Relaxed structures: Zr2Sn

Films of Zr2Sn with (100) faces were cut to different thicknesses. Each has the bulk's composition, and bare surfaces. The in-plane lattice was held at the bulk's, and all atoms relaxed.

Zr2Sn (Pnma), relaxed in r2SCAN+SOC:
{"group": "Pnma", "cell": {"a": 6.002, "b": 4.84, "c": 9.224}, "sites": [["Sn", "4c", 0.1736, 0.25, 0.1338], ["Zr", "4c", 0.1098, 0.25, 0.8033], ["Zr", "4c", 0.1509, 0.25, 0.4635]]}

The (100) surface of Zr2Sn (Pnma), 5.9 Å film, relaxed in r2SCAN:
12
Lattice="4.8418 0 0 0 9.2249 0 0 0 17.5943" pbc="T T F"
Zr 1.21 7.715 6.432
Sn 1.21 1.385 6.749
Sn 3.631 5.993 7.047
Zr 1.21 4.346 7.651
Zr 3.631 8.862 7.968
Zr 3.631 2.455 8.376
Zr 1.21 6.77 9.218
Zr 1.21 0.362 9.626
Zr 3.631 4.879 9.943
Sn 1.21 3.231 10.547
Sn 3.631 7.84 10.845
Zr 3.631 1.51 11.162

The (100) surface of Zr2Sn (Pnma), 5.9 Å film, relaxed in PBEsol:
12
Lattice="4.8053 0 0 0 9.1148 0 0 0 17.5943" pbc="T T F"
Zr 1.201 7.611 6.476
Sn 1.201 1.37 6.774
Sn 3.604 5.906 7.077
Zr 1.201 4.285 7.648
Zr 3.604 8.752 7.977
Zr 3.604 2.449 8.373
Zr 1.201 6.666 9.222
Zr 1.201 0.363 9.617
Zr 3.604 4.829 9.946
Sn 1.201 3.209 10.517
Sn 3.604 7.744 10.82
Zr 3.604 1.504 11.118

The (100) surface of Zr2Sn (Pnma), 5.9 Å film, relaxed in r2SCAN+SOC:
12
Lattice="4.84 0 0 0 9.2231 0 0 0 17.5943" pbc="T T F"
Zr 1.21 7.712 6.43
Sn 1.21 1.384 6.749
Sn 3.63 5.992 7.048
Zr 1.21 4.343 7.649
Zr 3.63 8.859 7.968
Zr 3.63 2.454 8.377
Zr 1.21 6.769 9.217
Zr 1.21 0.364 9.626
Zr 3.63 4.88 9.945
Sn 1.21 3.232 10.546
Sn 3.63 7.839 10.845
Zr 3.63 1.511 11.164

The (100) surface of Zr2Sn (Pnma), 8.9 Å film, relaxed in r2SCAN:
18
Lattice="4.8418 0 0 0 9.2249 0 0 0 20.5567" pbc="T T F"
Zr 1.21 7.536 6.584
Sn 1.21 1.284 6.692
Zr 1.21 4.226 7.024
Sn 3.631 5.85 7.312
Zr 3.631 8.848 7.812
Zr 3.631 2.753 8.308
Zr 1.21 6.438 9.35
Zr 1.21 0.324 9.593
Sn 1.21 3.355 9.929
Sn 3.631 7.968 10.628
Zr 3.631 4.937 10.964
Zr 3.631 1.825 11.207
Zr 1.21 7.366 12.249
Zr 1.21 4.235 12.745
Sn 1.21 1.238 13.245
Zr 3.631 8.838 13.532
Sn 3.631 5.897 13.865
Zr 3.631 2.924 13.973

The (100) surface of Zr2Sn (Pnma), 8.9 Å film, relaxed in PBEsol:
18
Lattice="4.8053 0 0 0 9.1148 0 0 0 20.5567" pbc="T T F"
Sn 1.201 1.284 6.737
Zr 1.201 7.449 6.685
Zr 1.201 4.201 7.055
Sn 3.604 5.787 7.438
Zr 3.604 8.76 7.855
Zr 3.604 2.727 8.301
Zr 1.201 6.336 9.408
Zr 1.201 0.297 9.606
Sn 1.201 3.288 9.92
Sn 3.604 7.846 10.637
Zr 3.604 4.854 10.951
Zr 3.604 1.779 11.149
Zr 1.201 7.285 12.255
Zr 1.201 4.203 12.701
Sn 1.201 1.23 13.119
Zr 3.604 8.759 13.502
Sn 3.604 5.841 13.82
Zr 3.604 2.891 13.871

The (100) surface of Zr2Sn (Pnma), 8.9 Å film, relaxed in r2SCAN+SOC:
18
Lattice="4.84 0 0 0 9.2231 0 0 0 20.5567" pbc="T T F"
Zr 1.21 7.533 6.582
Sn 1.21 1.283 6.692
Zr 1.21 4.224 7.024
Sn 3.63 5.848 7.311
Zr 3.63 8.845 7.812
Zr 3.63 2.752 8.308
Zr 1.21 6.437 9.349
Zr 1.21 0.326 9.593
Sn 1.21 3.356 9.929
Sn 3.63 7.968 10.628
Zr 3.63 4.938 10.964
Zr 3.63 1.826 11.208
Zr 1.21 7.363 12.249
Zr 1.21 4.234 12.744
Sn 1.21 1.237 13.245
Zr 3.63 8.836 13.533
Sn 3.63 5.895 13.864
Zr 3.63 2.922 13.975

The (100) surface of Zr2Sn (Pnma), 11.8 Å film, relaxed in r2SCAN:
24
Lattice="4.8418 0 0 0 9.2249 0 0 0 23.519" pbc="T T F"
Zr 1.21 7.503 6.569
Sn 1.21 1.261 6.682
Zr 1.21 4.238 7.065
Sn 3.631 5.849 7.33
Zr 3.631 8.827 7.851
Zr 3.631 2.67 8.256
Zr 1.21 6.473 9.36
Zr 1.21 0.336 9.604
Sn 1.21 3.376 9.922
Sn 3.631 7.969 10.7
Zr 3.631 4.947 10.764
Zr 3.631 1.77 11.166
Zr 1.21 7.455 12.353
Sn 1.21 1.256 12.819
Zr 1.21 4.278 12.755
Sn 3.631 5.849 13.597
Zr 3.631 8.889 13.915
Zr 3.631 2.752 14.159
Zr 1.21 6.555 15.263
Zr 1.21 0.398 15.668
Sn 1.21 3.376 16.189
Zr 3.631 4.987 16.454
Sn 3.631 7.964 16.837
Zr 3.631 1.722 16.95

The (100) surface of Zr2Sn (Pnma), 11.8 Å film, relaxed in PBEsol:
24
Lattice="4.8053 0 0 0 9.1148 0 0 0 23.519" pbc="T T F"
Zr 1.201 7.425 6.68
Sn 1.201 1.271 6.75
Zr 1.201 4.221 7.112
Sn 3.604 5.798 7.46
Zr 3.604 8.76 7.897
Zr 3.604 2.668 8.272
Zr 1.201 6.377 9.427
Zr 1.201 0.314 9.635
Sn 1.201 3.317 9.937
Sn 3.604 7.869 10.721
Zr 3.604 4.881 10.786
Zr 3.604 1.745 11.153
Zr 1.201 7.369 12.366
Zr 1.201 4.234 12.733
Sn 1.201 1.246 12.798
Sn 3.604 5.798 13.583
Zr 3.604 8.801 13.884
Zr 3.604 2.738 14.092
Zr 1.201 6.447 15.247
Zr 1.201 0.355 15.622
Sn 1.201 3.317 16.059
Zr 3.604 4.894 16.407
Zr 3.604 1.69 16.839
Sn 3.604 7.844 16.769

The (100) surface of Zr2Sn (Pnma), 11.8 Å film, relaxed in r2SCAN+SOC:
24
Lattice="4.84 0 0 0 9.2231 0 0 0 23.519" pbc="T T F"
Zr 1.21 7.5 6.566
Sn 1.21 1.26 6.682
Zr 1.21 4.235 7.062
Sn 3.63 5.847 7.328
Zr 3.63 8.823 7.851
Zr 3.63 2.669 8.256
Zr 1.21 6.473 9.358
Zr 1.21 0.338 9.604
Sn 1.21 3.377 9.921
Sn 3.63 7.969 10.701
Zr 3.63 4.947 10.764
Zr 3.63 1.771 11.167
Zr 1.21 7.452 12.352
Sn 1.21 1.254 12.818
Zr 1.21 4.276 12.755
Sn 3.63 5.846 13.598
Zr 3.63 8.885 13.915
Zr 3.63 2.75 14.161
Zr 1.21 6.554 15.263
Zr 1.21 0.4 15.668
Sn 1.21 3.376 16.191
Zr 3.63 4.988 16.457
Sn 3.63 7.963 16.837
Zr 3.63 1.723 16.953
